Relaxed structures from a DFT study of interstitial P in Si3N4 (P31c)

They can include metastable forms and reference structures, such as a clean host or a free molecule. Learned potentials proposed many of the starting structures, and made any amorphous part.

A periodic cell (N48PSi36, charge -3), relaxed in r2SCAN:
85
Lattice="3.8763 -6.7139 5.6197 -7.7525 0 5.6197 -3.8763 -6.7139 -5.6197" pbc="T T T"
N -3.883 -6.72 -3.969
N -2.687 -8.867 -2.573
N -6.318 -6.727 -2.579
N -2.577 -4.632 -2.622
N -5.119 -4.291 -1.504
N -8.943 -6.618 -1.36
N -1.717 -11.121 -1.277
N -4.991 -9.399 -1.278
N -1.025 -6.416 -1.258
N -1.213 -2.581 -1.255
Si -3.591 -8.393 -1.163
N -3.889 -6.703 -1.153
Si -2.586 -5.6 -1.167
Si -5.613 -6.058 -1.064
Si -1.353 -9.981 -0.022
Si -6.195 -9.347 0.022
Si -0.217 -7.27 0
Si -7.91 -7.118 0.049
P -7.162 -4.992 0.026
Si -5.333 -3.391 0.01
Si -2.351 -2.886 0.027
N -6.096 -7.43 0.097
N -2.62 -8.814 0.212
N -2.648 -4.589 0.235
N -1.152 -10.814 1.47
N -1.01 -7.041 1.546
N -1.677 -2.33 1.545
Si 0.316 -11.733 1.643
Si -2.555 -7.834 1.646
N -8.802 -7.08 1.605
N -5.501 -9.122 1.65
Si -10.327 -7.855 1.663
Si -5.455 -7.401 1.684
N -3.858 -6.705 1.68
Si -3.546 -4.997 1.671
N -4.915 -3.957 1.673
Si -1.641 -0.59 1.669
N 0.009 -4.499 2.47
N -3.816 -11.213 2.56
N -7.732 -4.452 2.685
Si -2.218 -10.53 2.818
Si -7.969 -6.162 2.808
Si -0.232 -6.17 2.828
Si 1.558 -3.829 2.816
Si -1.331 -3.453 2.824
Si -4.075 -12.904 2.889
Si -5.175 -10.214 2.883
Si -6.145 -3.796 2.872
Si -9.094 -3.434 2.853
N -2.669 -8.841 3.025
N -6.31 -6.688 3.014
N 1.412 -6.705 3.034
N -2.582 -4.628 3.037
N -6.592 -2.124 3.042
N -6.503 -11.323 3.054
Si -6.454 -12.359 4.441
N -5.043 -9.28 4.361
N -1.016 -6.392 4.372
N -5.568 -4.407 4.398
Si -3.545 -8.394 4.466
N -3.862 -6.688 4.471
Si -5.496 -6.133 4.454
Si 2.209 -6.144 4.474
Si -2.544 -5.54 4.504
Si -7.468 -1.696 4.479
N -7.737 -8.96 5.307
N -3.976 -2.212 5.339
N -0.04 -8.967 5.384
Si -6.159 -9.627 5.628
Si -0.247 -7.296 5.658
Si -5.247 -3.26 5.656
N -6.548 -11.316 5.822
N -2.59 -8.732 5.837
N -6.32 -6.747 5.842
N -2.68 -4.491 5.841
N 1.405 -6.75 5.854
N -6.582 -2.153 5.877
N -5.559 -9.036 7.17
N -1.023 -6.982 7.181
N -5.041 -4.092 7.185
Si -2.54 -7.804 7.288
Si -5.493 -7.291 7.272
N -3.873 -6.685 7.285
Si -3.536 -4.968 7.253
N -3.93 -6.717 10.099

A periodic cell (N48PSi36, charge -1), relaxed in r2SCAN:
85
Lattice="3.8763 -6.7139 5.6197 -7.7525 0 5.6197 -3.8763 -6.7139 -5.6197" pbc="T T T"
N -3.912 -6.762 -3.966
N -2.675 -8.889 -2.589
N -6.339 -6.728 -2.601
N -2.613 -4.658 -2.612
N -1.694 -11.138 -1.271
N -5.024 -9.351 -1.272
N -8.865 -6.476 -1.335
N -5.478 -4.463 -1.334
Si -3.536 -8.461 -1.157
N -3.821 -6.761 -1.184
N -0.981 -6.425 -1.237
Si -5.447 -6.192 -1.208
Si -2.531 -5.629 -1.158
N -1.182 -2.675 -1.235
Si -1.253 -10.021 -0.004
Si -6.212 -9.531 -0.005
Si -0.166 -7.33 0.022
Si -2.373 -2.929 0.022
Si -7.953 -7.053 0.056
Si -5.434 -3.387 0.058
N -2.559 -8.851 0.2
N -6.192 -6.894 0.158
N -2.648 -4.629 0.226
P -7.757 -4.487 0.587
N -1.176 -10.839 1.542
N -5.543 -9.053 1.541
N -0.996 -7.049 1.539
N -1.717 -2.35 1.538
Si 0.27 -11.779 1.643
Si -2.515 -7.87 1.628
Si -5.452 -7.331 1.642
N -8.799 -7.084 1.607
N -4.983 -4.104 1.608
Si -1.666 -0.624 1.629
Si -10.338 -7.873 1.653
N -3.831 -6.747 1.653
Si -3.53 -5.043 1.652
N -7.754 -4.493 2.483
N 0 -4.492 2.495
N -3.876 -11.206 2.552
Si -4.105 -12.899 2.818
Si -2.295 -10.556 2.818
Si -5.227 -10.16 2.819
Si -0.23 -6.172 2.817
Si 1.572 -3.852 2.818
Si -1.34 -3.452 2.817
Si -7.971 -6.248 2.851
Si -6.124 -3.805 2.85
Si -9.162 -3.425 2.853
N -6.519 -11.311 3.019
N -2.643 -8.862 3.02
N -6.302 -6.673 3.006
N 1.407 -6.689 3.031
N -2.605 -4.614 3.029
N -6.59 -2.147 3.006
N -5.037 -9.251 4.287
N -1.032 -6.413 4.349
Si -6.502 -12.352 4.411
Si -3.555 -8.359 4.411
N -3.878 -6.667 4.435
N -5.587 -4.377 4.382
Si 2.208 -6.158 4.464
Si -5.503 -6.117 4.46
Si -2.547 -5.571 4.463
Si -7.47 -1.731 4.461
N -7.642 -9.002 5.35
N -0.082 -9.045 5.347
N -3.9 -2.145 5.346
Si -0.284 -7.354 5.615
Si -5.212 -3.218 5.64
Si -5.985 -9.755 5.682
N -6.736 -11.358 5.778
N -2.573 -8.651 5.776
N 1.382 -6.808 5.821
N -6.309 -6.718 5.846
N -2.696 -4.532 5.821
N -6.545 -2.128 5.845
N -5.596 -9.001 7.232
N -1.032 -7.013 7.162
Si -3.57 -4.982 7.25
N -5.039 -4.075 7.158
Si -2.569 -7.795 7.262
Si -5.511 -7.275 7.273
N -3.886 -6.683 7.273
N -3.93 -6.763 10.055

A periodic cell (N48PSi36, charge +1), relaxed in r2SCAN:
85
Lattice="3.8763 -6.7139 5.6197 -7.7525 0 5.6197 -3.8763 -6.7139 -5.6197" pbc="T T T"
N -3.89 -6.73 -3.973
N -6.331 -6.698 -2.604
N -2.663 -4.594 -2.6
N -2.413 -8.817 -2.539
N -1.716 -11.156 -1.253
N -4.998 -9.321 -1.311
N -8.773 -6.408 -1.3
N -5.558 -4.411 -1.277
N -1.178 -2.625 -1.297
N -3.864 -6.713 -1.178
N -1.027 -6.271 -1.197
Si -5.504 -6.141 -1.185
Si -2.582 -5.545 -1.16
Si -3.542 -8.395 -1.138
Si -1.44 -10.057 0.043
Si -6.164 -9.598 -0.016
Si -7.961 -7.25 -0.031
Si -0.239 -7.144 0.043
Si -5.23 -3.283 0.001
Si -2.317 -2.881 -0.014
N -2.644 -8.84 0.247
N -6.314 -6.749 0.196
N -2.7 -4.553 0.223
N -8.836 -6.933 1.441
N -5.535 -9.021 1.511
N -5.046 -4.099 1.529
N -1.675 -2.321 1.519
Si 0.314 -11.736 1.637
N -1.151 -10.798 1.553
Si -10.31 -7.802 1.561
Si -5.471 -7.277 1.617
N -1.007 -7.034 1.572
N -3.845 -6.706 1.63
Si -3.573 -4.998 1.643
Si -1.643 -0.594 1.639
Si -2.552 -7.834 1.669
N -3.86 -11.195 2.481
N -7.778 -4.53 2.498
N 0.021 -4.449 2.495
Si -4.099 -12.882 2.789
Si -2.305 -10.537 2.833
Si -5.219 -10.175 2.772
Si -7.974 -6.275 2.844
Si -0.201 -6.146 2.832
Si -6.213 -3.871 2.792
Si 1.631 -3.894 2.791
Si -9.108 -3.476 2.798
Si -1.356 -3.447 2.79
N -6.481 -11.361 2.983
N -2.668 -8.852 3.039
N 1.437 -6.687 3.012
N -6.252 -6.612 2.982
N -2.619 -4.601 3.02
N -6.562 -2.171 3.014
P -8.113 -8.741 3.355
N -5.068 -9.325 4.307
N -1.011 -6.392 4.346
N -5.557 -4.4 4.326
Si -6.434 -12.328 4.421
Si -5.478 -6.119 4.436
Si -2.545 -5.592 4.444
Si -7.448 -1.735 4.433
Si -3.568 -8.416 4.454
N -3.859 -6.714 4.457
Si 2.254 -6.18 4.453
N -7.846 -8.915 5.185
N -0.013 -8.949 5.3
N -3.875 -2.239 5.329
Si -6.165 -9.628 5.598
Si -0.226 -7.27 5.617
Si -5.225 -3.297 5.6
N -6.599 -11.284 5.795
N -2.648 -8.854 5.832
N -6.321 -6.762 5.808
N 1.422 -6.756 5.834
N -2.645 -4.575 5.82
N -6.528 -2.156 5.84
N -5.632 -9.044 7.136
N -1.032 -7.035 7.145
N -5.062 -4.207 7.083
Si -5.505 -7.305 7.247
Si -3.548 -5.054 7.223
Si -2.556 -7.868 7.258
N -3.872 -6.75 7.251
N -3.867 -6.741 10.073

A periodic cell (N48PSi36, charge +3), relaxed in r2SCAN:
85
Lattice="3.8763 -6.7139 5.6197 -7.7525 0 5.6197 -3.8763 -6.7139 -5.6197" pbc="T T T"
N -3.89 -6.715 -3.959
N -2.694 -8.869 -2.594
N -6.328 -6.683 -2.579
N -2.644 -4.602 -2.537
N -1.497 -10.98 -1.381
N -5.053 -9.344 -1.259
N -1.047 -6.452 -1.275
N -8.788 -6.398 -1.274
Si -3.598 -8.419 -1.162
N -5.577 -4.406 -1.24
N -1.173 -2.604 -1.242
N -3.885 -6.726 -1.14
Si -5.513 -6.138 -1.142
Si -2.574 -5.604 -1.124
Si -6.185 -9.6 0.023
Si -7.978 -7.266 0.022
Si -0.221 -7.231 0
Si -5.229 -3.272 0.027
Si -2.318 -2.9 0.025
Si -1.447 -10.014 0.14
N -2.668 -8.852 0.237
N -6.343 -6.738 0.234
N -2.661 -4.59 0.257
N -1.005 -7.124 1.541
N -8.802 -7.015 1.541
N -1.719 -2.295 1.549
N -1.174 -10.825 1.591
N -5.56 -9.019 1.554
Si -10.328 -7.828 1.642
N -5.051 -4.097 1.551
Si 0.317 -11.747 1.714
Si -2.593 -7.848 1.671
Si -5.515 -7.274 1.654
N -3.882 -6.713 1.669
Si -3.586 -5.008 1.668
Si -1.643 -0.567 1.65
N -3.908 -11.22 2.518
N -7.772 -4.474 2.524
N -0.098 -4.505 2.499
Si 1.425 -3.842 2.702
Si -4.088 -12.913 2.821
Si -5.137 -10.091 2.823
Si -7.988 -6.159 2.812
Si -0.255 -6.202 2.825
Si -6.193 -3.828 2.821
Si -1.434 -3.423 2.83
Si -2.334 -10.56 2.878
Si -9.113 -3.451 2.879
N -2.729 -8.874 3.042
N -6.355 -6.718 3.048
N 1.427 -6.628 3.028
N -2.687 -4.587 3.068
N -6.546 -2.14 3.053
N -6.666 -11.114 3.152
P -7.891 -9.738 3.519
N -1.054 -6.426 4.345
N -5.034 -9.333 4.39
Si 2.284 -6.173 4.442
N -5.587 -4.413 4.356
Si -3.552 -8.395 4.494
N -3.89 -6.709 4.491
Si -5.517 -6.14 4.453
Si -2.573 -5.593 4.467
Si -7.443 -1.721 4.47
Si -6.417 -12.333 4.553
N -7.736 -9.071 5.226
N -0.003 -8.945 5.326
N -3.885 -2.245 5.34
Si -0.231 -7.26 5.624
Si -5.245 -3.265 5.592
Si -6.062 -9.667 5.724
N -6.333 -6.779 5.842
N 1.415 -6.661 5.83
N -6.522 -11.313 5.913
N -2.637 -8.831 5.865
N -2.643 -4.587 5.881
N -6.523 -2.126 5.859
N -5.084 -4.142 7.138
N -5.599 -9.022 7.224
N -1.033 -7.013 7.164
Si -3.598 -5.055 7.206
Si -2.544 -7.855 7.289
Si -5.511 -7.289 7.283
N -3.869 -6.725 7.308
N -3.854 -6.71 10.09

A periodic cell (N48PSi36, charge -2, atomic moments summing to 0.5 μB), relaxed in r2SCAN:
85
Lattice="3.8763 -6.7139 5.6197 -7.7525 0 5.6197 -3.8763 -6.7139 -5.6197" pbc="T T T"
N -3.917 -6.764 -3.956
N -2.664 -8.887 -2.594
N -6.35 -6.733 -2.594
N -2.607 -4.664 -2.602
N -8.927 -6.561 -1.383
N -5.369 -4.475 -1.383
N -1.699 -11.145 -1.276
N -5.018 -9.352 -1.276
Si -3.523 -8.469 -1.157
N -3.815 -6.778 -1.179
N -1.007 -6.487 -1.225
Si -5.433 -6.195 -1.213
Si -2.529 -5.64 -1.151
N -1.223 -2.62 -1.224
Si -1.243 -10.031 -0.006
Si -6.211 -9.513 -0.006
Si -0.159 -7.359 0.021
Si -7.953 -6.969 0.046
Si -5.504 -3.429 0.048
Si -2.403 -2.921 0.02
N -2.555 -8.864 0.205
N -6.175 -6.874 0.167
N -2.655 -4.629 0.23
P -7.756 -4.494 0.213
N -1.177 -10.855 1.531
N -5.528 -9.046 1.53
N -0.991 -7.064 1.541
N -1.73 -2.349 1.54
Si -2.513 -7.877 1.633
N -8.794 -7.037 1.609
N -5.026 -4.122 1.612
Si -1.673 -0.624 1.633
Si 0.279 -11.779 1.654
Si -10.32 -7.856 1.653
Si -5.455 -7.323 1.655
N -3.825 -6.748 1.663
Si -3.554 -5.034 1.652
N 0 -4.492 2.489
N -3.875 -11.206 2.558
N -7.753 -4.494 2.738
Si -4.122 -12.905 2.819
Si -2.28 -10.57 2.818
Si -5.224 -10.143 2.818
Si -0.23 -6.176 2.811
Si 1.574 -3.85 2.812
Si -1.343 -3.451 2.811
Si -7.971 -6.203 2.88
Si -6.163 -3.827 2.881
Si -9.123 -3.447 2.882
N -6.517 -11.299 3.025
N -2.635 -8.872 3.027
N -6.3 -6.667 3.018
N 1.403 -6.701 3.025
N -2.612 -4.605 3.025
N -6.595 -2.146 3.018
N -5.081 -9.152 4.235
N -1.033 -6.405 4.344
Si -6.51 -12.362 4.407
Si -3.56 -8.346 4.408
N -3.865 -6.654 4.441
N -5.518 -4.369 4.394
Si 2.195 -6.167 4.463
Si -5.494 -6.111 4.468
Si -2.546 -5.556 4.464
Si -7.48 -1.727 4.469
N -7.623 -9.028 5.362
N -0.116 -9.049 5.361
N -3.889 -2.113 5.361
Si -0.298 -7.36 5.614
Si -5.19 -3.198 5.639
Si -5.92 -9.79 5.666
N -6.727 -11.378 5.786
N -2.599 -8.65 5.786
N 1.369 -6.806 5.826
N -2.689 -4.519 5.825
N -6.307 -6.725 5.85
N -6.541 -2.123 5.85
N -5.558 -9.031 7.231
N -1.045 -7.003 7.151
N -5.031 -4.064 7.161
Si -2.574 -7.802 7.274
Si -5.506 -7.3 7.272
N -3.886 -6.678 7.283
Si -3.566 -4.977 7.252
N -3.947 -6.759 10.061

A periodic cell (N48PSi36, atomic moments summing to 0.6 μB), relaxed in r2SCAN:
85
Lattice="3.8763 -6.7139 5.6197 -7.7525 0 5.6197 -3.8763 -6.7139 -5.6197" pbc="T T T"
N -3.909 -6.699 -4.001
N -2.751 -8.841 -2.639
N -6.343 -6.683 -2.611
N -2.672 -4.593 -2.596
N -1.714 -11.13 -1.272
N -5.051 -9.33 -1.285
N -8.773 -6.418 -1.286
N -5.572 -4.399 -1.286
N -1.178 -2.633 -1.289
Si -3.593 -8.4 -1.186
N -3.891 -6.704 -1.179
N -1.045 -6.313 -1.192
Si -5.522 -6.131 -1.188
Si -2.591 -5.56 -1.165
Si -1.415 -10.026 0.013
Si -6.182 -9.601 -0.001
Si -7.978 -7.254 -0.001
Si -0.224 -7.172 0.037
Si -5.225 -3.282 -0.003
Si -2.317 -2.881 -0.01
N -2.63 -8.815 0.191
N -6.327 -6.739 0.197
N -2.698 -4.554 0.215
N -1.158 -10.78 1.536
N -5.51 -9.01 1.504
N -8.851 -6.973 1.475
N -5.042 -4.095 1.526
N -1.699 -2.312 1.524
Si 0.305 -11.725 1.633
Si -10.358 -7.822 1.593
Si -2.544 -7.835 1.634
Si -5.453 -7.263 1.602
N -0.996 -7.048 1.567
N -3.829 -6.702 1.61
Si -3.565 -4.995 1.64
Si -1.65 -0.582 1.633
N -3.875 -11.185 2.484
N -7.782 -4.565 2.522
N 0.009 -4.477 2.498
Si -4.115 -12.871 2.796
Si -2.314 -10.531 2.815
Si -5.245 -10.158 2.791
Si -0.203 -6.157 2.828
Si -6.218 -3.9 2.798
Si 1.596 -3.813 2.794
Si -9.095 -3.496 2.814
Si -1.341 -3.437 2.798
Si -7.957 -6.35 2.869
N -6.455 -11.409 2.974
N -2.663 -8.843 3.016
N 1.432 -6.706 3.017
N -6.194 -6.536 2.953
N -2.62 -4.598 3.018
N -6.577 -2.186 3.002
P -7.783 -8.787 3.402
N -5.02 -9.35 4.341
N -1.013 -6.396 4.348
N -5.548 -4.387 4.344
Si -6.433 -12.341 4.43
Si -3.546 -8.411 4.442
Si 2.248 -6.158 4.442
Si -5.459 -6.106 4.439
Si -2.539 -5.583 4.442
Si -7.453 -1.734 4.426
N -3.845 -6.711 4.455
N -7.766 -8.931 5.256
N -0.011 -8.948 5.293
N -3.882 -2.236 5.351
Si -6.125 -9.64 5.632
Si -0.227 -7.269 5.618
Si -5.237 -3.277 5.616
N -6.577 -11.294 5.802
N -2.631 -8.842 5.823
N -6.307 -6.761 5.806
N 1.415 -6.741 5.826
N -2.662 -4.578 5.828
N -6.529 -2.132 5.818
N -1.032 -7.039 7.148
N -5.064 -4.172 7.108
N -5.588 -9.054 7.158
N -3.876 -6.75 7.248
Si -3.564 -5.052 7.234
Si -2.559 -7.87 7.257
Si -5.503 -7.314 7.254
N -3.877 -6.738 10.061

A periodic cell (N48PSi36, charge +2, atomic moments summing to 0.6 μB), relaxed in r2SCAN:
85
Lattice="3.8763 -6.7139 5.6197 -7.7525 0 5.6197 -3.8763 -6.7139 -5.6197" pbc="T T T"
N -3.874 -6.736 -3.962
N -6.322 -6.703 -2.598
N -2.631 -4.601 -2.608
N -2.39 -8.85 -2.525
N -1.717 -11.154 -1.262
N -4.997 -9.334 -1.313
N -8.772 -6.404 -1.291
N -1.022 -6.363 -1.289
N -5.548 -4.413 -1.274
N -1.17 -2.608 -1.295
N -3.855 -6.727 -1.179
Si -5.497 -6.143 -1.18
Si -2.574 -5.567 -1.175
Si -3.548 -8.412 -1.129
Si -6.161 -9.606 -0.017
Si -7.954 -7.256 -0.031
Si -0.236 -7.149 0.027
Si -5.228 -3.278 -0.001
Si -2.31 -2.886 -0.013
Si -1.462 -10.075 0.056
N -6.315 -6.742 0.201
N -2.664 -4.576 0.213
N -2.651 -8.852 0.253
N -5.541 -9.027 1.515
N -8.79 -6.963 1.491
N -1.02 -7.042 1.544
N -5.033 -4.093 1.528
N -1.675 -2.323 1.519
Si 0.32 -11.739 1.641
N -1.146 -10.804 1.559
Si -10.295 -7.806 1.58
Si -5.49 -7.287 1.62
N -3.865 -6.711 1.637
Si -3.567 -5.007 1.634
Si -1.638 -0.597 1.64
Si -2.569 -7.841 1.671
N -3.857 -11.201 2.488
N -0.015 -4.468 2.476
N -7.757 -4.433 2.467
Si -4.088 -12.889 2.795
Si -2.303 -10.542 2.842
Si -5.204 -10.173 2.775
Si -0.225 -6.164 2.825
Si -7.964 -6.105 2.777
Si 1.575 -3.946 2.783
Si -6.173 -3.81 2.796
Si -9.122 -3.427 2.8
Si -1.378 -3.449 2.789
N -6.501 -11.323 3.003
N -2.669 -8.856 3.042
N -6.323 -6.662 2.997
N 1.429 -6.667 3.005
N -2.634 -4.606 3.021
N -6.531 -2.13 3.032
P -8.142 -8.853 3.377
N -5.064 -9.322 4.311
N -1.024 -6.409 4.341
N -5.568 -4.399 4.326
Si -6.431 -12.322 4.427
Si -5.497 -6.122 4.429
Si -2.557 -5.598 4.443
Si -7.438 -1.716 4.444
Si -3.566 -8.413 4.458
N -3.879 -6.715 4.451
Si 2.253 -6.184 4.455
N -7.852 -8.937 5.158
N -0.005 -8.955 5.301
N -3.87 -2.241 5.325
Si -6.149 -9.639 5.6
Si -0.223 -7.272 5.618
Si -5.221 -3.291 5.602
N -6.584 -11.289 5.807
N -2.646 -8.846 5.838
N 1.425 -6.751 5.836
N -6.335 -6.743 5.81
N -2.65 -4.58 5.821
N -6.516 -2.144 5.849
N -5.652 -9.022 7.131
N -1.029 -7.021 7.143
N -5.047 -4.165 7.115
Si -5.511 -7.287 7.244
Si -3.542 -5.048 7.228
Si -2.551 -7.848 7.258
N -3.877 -6.738 7.252
N -3.867 -6.728 10.076

A periodic cell (N48PSi36, charge -5), relaxed in r2SCAN:
85
Lattice="3.8763 -6.7139 5.6197 -7.7525 0 5.6197 -3.8763 -6.7139 -5.6197" pbc="T T T"
N -3.908 -6.741 -3.976
N -2.584 -4.627 -2.657
N -2.689 -8.883 -2.59
N -6.359 -6.75 -2.564
N -8.953 -6.608 -1.388
N -0.966 -6.45 -1.375
N -5.243 -4.288 -1.423
N -1.739 -11.133 -1.292
N -5.01 -9.418 -1.314
N -1.286 -2.488 -1.266
Si -3.597 -8.406 -1.184
N -3.803 -6.722 -1.16
Si -2.487 -5.636 -1.215
Si -5.341 -5.858 -0.521
Si -0.221 -7.28 -0.084
Si -1.354 -10.013 -0.024
Si -6.194 -9.357 -0.009
Si -7.879 -7.101 -0.009
Si -2.373 -2.896 0.026
N -6.069 -7.416 0.145
Si -5.357 -3.368 0.081
N -2.631 -8.874 0.201
N -2.558 -4.598 0.167
P -7.314 -4.973 0.333
Si -3.827 -5.116 1.34
N -1.176 -10.844 1.485
N -8.822 -7.11 1.537
N -0.996 -7.083 1.493
N -1.7 -2.33 1.53
Si 0.294 -11.763 1.636
N -5.537 -9.182 1.643
Si -10.342 -7.866 1.65
Si -2.523 -7.901 1.643
Si -5.417 -7.47 1.722
Si -1.693 -0.588 1.71
N -3.818 -6.847 1.758
N -4.921 -3.769 1.768
N -0.02 -4.501 2.442
N -3.852 -11.249 2.608
Si -7.87 -6.059 2.57
Si -2.255 -10.6 2.842
Si -0.274 -6.17 2.784
Si 1.529 -3.838 2.8
Si -1.426 -3.503 2.778
Si -4.067 -12.959 2.863
Si -5.205 -10.251 2.883
N -2.657 -4.688 2.918
N -7.733 -4.356 2.915
Si -6.139 -3.71 2.935
Si -9.123 -3.401 2.88
N -6.539 -11.34 3.037
N -2.65 -8.9 3.031
N -6.269 -6.677 2.994
N 1.383 -6.693 3.006
N -6.624 -2.051 3.062
N -5.053 -9.301 4.346
N -1.047 -6.404 4.332
Si -6.471 -12.371 4.424
Si -3.552 -8.403 4.44
Si -5.497 -6.121 4.436
Si -2.591 -5.53 4.403
N -5.532 -4.396 4.42
N -3.88 -6.706 4.472
Si 2.175 -6.152 4.46
Si -7.516 -1.675 4.486
N -7.738 -8.989 5.292
N -3.966 -2.196 5.309
N -0.06 -8.963 5.373
Si -6.16 -9.655 5.625
Si -0.269 -7.292 5.631
Si -5.239 -3.241 5.653
N -6.611 -11.328 5.798
N -2.636 -8.73 5.833
N -6.331 -6.754 5.812
N 1.377 -6.741 5.843
N -2.706 -4.506 5.792
N -6.604 -2.164 5.857
N -1.068 -6.967 7.14
N -5.58 -9.035 7.162
Si -5.525 -7.288 7.249
Si -3.552 -4.97 7.217
N -5.048 -4.076 7.179
Si -2.575 -7.788 7.274
N -3.91 -6.676 7.27
N -3.959 -6.703 10.098

A periodic cell (N48PSi36, charge -4, atomic moments summing to 0.4 μB), relaxed in r2SCAN:
85
Lattice="3.8763 -6.7139 5.6197 -7.7525 0 5.6197 -3.8763 -6.7139 -5.6197" pbc="T T T"
N -3.883 -6.723 -3.971
N -2.672 -8.879 -2.579
N -2.56 -4.641 -2.635
N -6.295 -6.715 -2.54
N -5.093 -4.282 -1.551
N -8.951 -6.622 -1.359
N -1.718 -11.128 -1.284
N -4.993 -9.399 -1.286
N -1.006 -6.414 -1.255
N -1.221 -2.578 -1.253
Si -3.581 -8.399 -1.168
N -3.847 -6.727 -1.182
Si -2.579 -5.606 -1.175
Si -5.555 -5.996 -0.971
Si -1.34 -9.99 -0.031
Si -6.195 -9.324 0.02
Si -0.208 -7.275 -0.001
Si -7.886 -7.084 0.045
P -7.27 -4.902 -0.04
Si -5.41 -3.481 0.026
Si -2.371 -2.888 0.029
N -6.09 -7.421 0.121
N -2.61 -8.83 0.209
N -2.626 -4.594 0.226
N -1.157 -10.821 1.455
N -0.999 -7.057 1.545
N -1.683 -2.329 1.548
Si 0.305 -11.736 1.647
Si -2.544 -7.854 1.647
N -8.792 -7.07 1.607
Si -3.596 -5.02 1.616
N -5.505 -9.128 1.652
Si -10.319 -7.849 1.669
Si -5.433 -7.407 1.685
N -3.837 -6.737 1.699
N -4.928 -3.942 1.712
Si -1.647 -0.587 1.694
N -3.82 -11.214 2.526
N 0.004 -4.505 2.47
N -7.725 -4.449 2.704
Si -2.221 -10.539 2.808
Si -7.961 -6.157 2.815
Si -0.236 -6.178 2.831
Si 1.557 -3.837 2.808
Si -1.35 -3.464 2.817
Si -4.051 -12.901 2.91
Si -5.171 -10.215 2.88
Si -6.146 -3.784 2.891
Si -9.088 -3.435 2.854
N -2.665 -8.85 3.028
N -6.299 -6.677 3.009
N 1.41 -6.708 3.036
N -2.6 -4.643 3.005
N -6.605 -2.114 3.05
N -6.505 -11.32 3.052
N -5.054 -9.249 4.342
Si -6.453 -12.356 4.44
N -1.019 -6.395 4.375
N -5.574 -4.402 4.415
Si -3.541 -8.389 4.466
N -3.863 -6.68 4.471
Si 2.203 -6.151 4.484
Si -5.491 -6.127 4.454
Si -2.549 -5.533 4.486
Si -7.478 -1.691 4.486
N -7.727 -8.962 5.304
N -3.977 -2.196 5.334
N -0.063 -8.989 5.398
Si -6.143 -9.641 5.622
Si -0.26 -7.321 5.667
Si -5.242 -3.247 5.657
N -6.583 -11.316 5.815
N -2.6 -8.712 5.841
N -6.314 -6.748 5.844
N -2.682 -4.487 5.829
N 1.398 -6.759 5.863
N -6.581 -2.144 5.88
N -5.555 -9.038 7.168
N -1.014 -6.987 7.198
Si -3.53 -4.965 7.246
N -5.037 -4.089 7.181
Si -2.534 -7.801 7.29
Si -5.488 -7.291 7.274
N -3.871 -6.678 7.292
N -3.935 -6.714 10.101
